Computed properties of Sc2PdZn (P4/mmm)

The starting structure is a calculated one from the Open Quantum Materials Database.

How was it computed?
r2SCAN: meta-GGA DFT (our DFT code), gave the structure
HSE06: hybrid DFT (our DFT code), relaxed for itself
PBEsol: plane-wave DFT (our DFT code), relaxed for itself
LDA (VWN)+SOC: all-electron DFT (FLEUR), at the r2SCAN geometry

Computing times, on virtual CPUs of a shared AMD EPYC server
Method | k-points | One run
r2SCAN (our DFT code) | 12×12×6 | 44 s on 1 CPU
r2SCAN (VASP) | 12×12×6 | not given
PBEsol (our DFT code) | 12×12×6 | 30 s on 1 CPU
LDA (VWN)+SOC (FLEUR) | 12×12×6 | not given
MS1 (VASP) | 12×12×6 | not given
r2SCAN+SOC (our DFT code) | 12×12×6 | 76 s on 1 CPU
HSE06 (our DFT code) | 10×10×5 | 64 s on 4 CPUs
RPA@r2SCAN (VASP) | n/a | not given
PBEsol+DMFT (w2dynamics) | 16×16×8 | not given
One run is the wall time to compute the 4-atom cell from scratch, at fixed geometry with those k-points, plus any analysis of its bands, orbitals and charges, which differs between methods. The RPA's time for a cell covers about twenty starts of its program, on the primitive cell and several k-meshes, which count as one run. DMFT's k-points and times are for primitive cells, which can have fewer atoms, and one run covers its bands and all the iterations of its loop.

The Fermi velocity is from interpolated bands, which at times puts it 10 to 20% too low. HSE06 tends to make a metal's bands too wide and its moments too large, so a GGA is often nearer to measurement. The density of states is a broadened average over interpolated bands, and can be 20% or more from the value at the Fermi level itself.

Where are the atoms?
The crystal is tetragonal (P4/mmm). Its primitive cell in fractional coordinates:
a, b, c = 3.328, 3.328, 6.558 Å; α, β, γ = 90°, 90°, 90°
Sc 0 0 0.2462
Sc 0 0 0.7538
Zn 0.5 0.5 0.5
Pd 0.5 0.5 0

What does the calculation predict?
Property | r2SCAN | HSE06 | PBEsol | LDA (VWN)+SOC
Formation energy (eV/atom) | −0.682 | −0.732 | −0.647 | n/a
Volume per atom (Å³) | 18.15 | 18.49 | 17.69 | n/a
Bulk modulus (GPa) | n/a | 92 | 100 | n/a
Density of states at E_F (states/eV per atom) | 0.62 | 0.49 | 0.70 | 0.73
Shear modulus (GPa) | n/a | 49 | 43 | n/a
Debye temperature from elasticity (K) | n/a | 362 | 338 | n/a
Highest phonon at Γ (cm⁻¹) | 255 | 254 | 256 | n/a
Mean Fermi velocity (10⁵ m/s) | 4.8 | 5.6 | 4.1 | 3.9

It has no band gap in r2SCAN. It has none in HSE06 either. Dynamical mean-field theory (PBEsol+DMFT in w2dynamics; U = 5.1 eV and J = 0.7 eV on Pd d) describes the paramagnet at 600 K. Such results depend on U and J. The paramagnet is a Fermi liquid. It has a mass enhancement of 1.0 and no large unscreened d moment.

What is known of its stability?
At 0 K, r2SCAN finds no imaginary vibration at the zone centre. The RPA's numerical error is about 5 meV per atom in a crystal with a clear gap and 15 in one without, or at times three times that, so it doesn't resolve smaller differences. In RPA@r2SCAN (VASP), at the r2SCAN geometry, this crystal's formation energy from the elements is −0.646 eV/atom.